ZrHfPt (P4/nmm)

ZrHfPt was modelled from ZrTiPd (P4/nmm) by replacing Pd by Pt, then replacing Ti by Hf.

Structure relaxed by r2SCAN in our DFT code. Relaxed separately: the hybrid HSE06 (our DFT code), PBEsol (our DFT code) and the machine-learned potential PET-OMat-S.

Computing times, on virtual CPUs of a shared AMD EPYC server
Method | k-points | One run
r2SCAN (our DFT code) | 11×11×4 | 61 s on 1 CPU
PBEsol (our DFT code) | 11×11×4 | 43 s on 1 CPU
MS2 (VASP) | 11×11×4 | not given
MS1 (VASP) | 11×11×4 | not given
HSE06 (our DFT code) | 9×9×3 | 55 s on 4 CPUs
PET-OMat-S | n/a | under 1 s on 1 CPU
One run is the wall time to compute the 6-atom cell from scratch, at fixed geometry with those k-points, plus any analysis of its bands, orbitals and charges, which differs between methods.

HSE06 tends to make a metal's bands too wide and its moments too large, so a GGA is often nearer to measurement. The density of states is a broadened average over interpolated bands, and can be 20% or more from the value at the Fermi level itself.

The crystal is tetragonal (P4/nmm). Its primitive cell in POSCAR format:
ZrHfPt
1.0
-3.3339 0 0
0 -3.3339 0
0 0 10.5736
Hf Zr Pt
2 2 2
Direct
0.5 0 0.4082
0 0.5 0.5918
0.5 0 0.0954
0 0.5 0.9046
0.5 0 0.7456
0 0.5 0.2544

Formation energy (eV/atom): r2SCAN gives −0.795, HSE06 gives −0.822, PBEsol gives −0.741, PET-OMat-S gives −0.740
Volume per atom (Å³): r2SCAN gives 19.59, HSE06 gives 19.62, PBEsol gives 19.10, PET-OMat-S gives 19.77
Bulk modulus (GPa): HSE06 gives 153, PBEsol gives 157, PET-OMat-S gives 144
Density of states at E_F (states/eV per atom): r2SCAN gives 0.51, HSE06 gives 0.41, PBEsol gives 0.52
Shear modulus (GPa): HSE06 gives 64, PBEsol gives 64, PET-OMat-S gives 51
Debye temperature from elasticity (K): HSE06 gives 273, PBEsol gives 272, PET-OMat-S gives 244
Highest phonon at Γ (cm⁻¹): r2SCAN gives 222, HSE06 gives 233, PBEsol gives 223, PET-OMat-S gives 217

It has no band gap in r2SCAN, and the states at the Fermi level are mainly Zr d and Hf d. It has none in HSE06 either.

At 0 K, r2SCAN finds no imaginary vibration at the zone centre.